Crystal record: YSeF (C2/m)

This crystal was built from InSeF (P-1) by replacing In by Y.

Method
We optimised the atoms and lattice with plane-wave r2SCAN+D3(BJ) in VASP, keeping the symmetry. We then ran the hybrid HSE06+D3(BJ) (VASP) on the result. For comparison we relaxed it with rev-vdW-DF2 (VASP).

Computing times, on virtual CPUs of a shared Intel Xeon server
Method | k-points | One run
r2SCAN+D3(BJ) (VASP) | 6×4×6 | 4.2 min on 2 CPUs
rev-vdW-DF2 (VASP) | 6×4×6 | 2.6 min on 4 CPUs
r2SCAN (VASP) | 6×4×6 | 8.4 min on 1 CPU
SCAN+rVV10 (VASP) | 6×4×6 | 4.2 min on 8 CPUs
DSH (VASP) | 4×3×4 | 6.5 min on 12 CPUs
HSE06+D3(BJ) (VASP) | 4×3×4 | 6.4 min on 12 CPUs
RPA@r2SCAN (VASP) | n/a | 91 min on 16 CPUs
HSE06+BSE (VASP) | 6×4×6 | 20 min on 16 CPUs
One run is the wall time to compute the 6-atom cell from scratch, at fixed geometry with those k-points, plus any analysis of its bands, orbitals and charges, which differs between methods. One run of DSH (VASP) leaves out the run for its permittivity. Semilocal runs correct the energies, forces and stresses of HSE06+D3(BJ) (VASP) for a coarse k-mesh, and a single run's time leaves them out. The time of a method with +BSE in its name includes its semilocal bands and screening, but not the run whose gap it borrows. The RPA's time for a cell covers about twenty starts of its program, on the primitive cell and several k-meshes, which count as one run.

The cell's proportions changed by 47% as it relaxed. The HSE06+D3(BJ) k-mesh is coarse, which can put its gap about 0.05 eV off.

Structure
The crystal is monoclinic (C2/m). Its primitive cell in extended XYZ format, in Å:
6
Lattice="3.977 0.024 -0.2516 0.0143 6.7161 0.867 -1.6962 -2.0349 4.553" pbc="T T T"
F 0.112 5.388 2.279
F 2.183 -0.683 2.889
Se 0.243 3.002 4.129
Se 2.052 1.704 1.039
Y 0.177 0.476 2.849
Y 2.118 4.229 2.319

Stability
At 0 K, rev-vdW-DF2 finds no imaginary vibration at the zone centre. The RPA's numerical error is about 5 meV per atom in a crystal with a clear gap and 15 in one without, or at times three times that, so it doesn't resolve smaller differences. In RPA@r2SCAN (VASP), at the r2SCAN+D3(BJ) geometry, this crystal's formation energy from the elements is −3.090 eV/atom.

Properties
Band gap (eV): r2SCAN+D3(BJ) gives 2.82, HSE06+D3(BJ) gives 3.35, rev-vdW-DF2 gives 2.35
Formation energy (eV/atom): r2SCAN+D3(BJ) gives −3.184, rev-vdW-DF2 gives −2.920
Volume per atom (Å³): r2SCAN+D3(BJ) gives 20.96, rev-vdW-DF2 gives 21.08
Bulk modulus (GPa): r2SCAN+D3(BJ) gives 68, rev-vdW-DF2 gives 64
Harmonic-mean electron mass (m_e): r2SCAN+D3(BJ) gives 0.698, HSE06+D3(BJ) gives 0.646
Harmonic-mean hole mass (m_e): r2SCAN+D3(BJ) gives 0.84, HSE06+D3(BJ) gives 0.79

In r2SCAN+D3(BJ) the gap is direct; the valence edge is mainly Se p; the conduction edge is mainly Y d. Excitons were added by the Bethe-Salpeter equation (HSE06+BSE, in VASP), on r2SCAN bands moved rigidly to the gap of HSE06+D3(BJ). The equation's k-mesh and limited bands can put its refractive index 5% off, or 10% near the absorption edge. HSE06's gap is often 1 to 3 eV too narrow in a wide-gap crystal, and about 1 eV in a thin film, which puts the excitons too low by as much, and an index up to 15% too high. In HSE06+BSE, the mean refractive index at 589 nm is 2.43.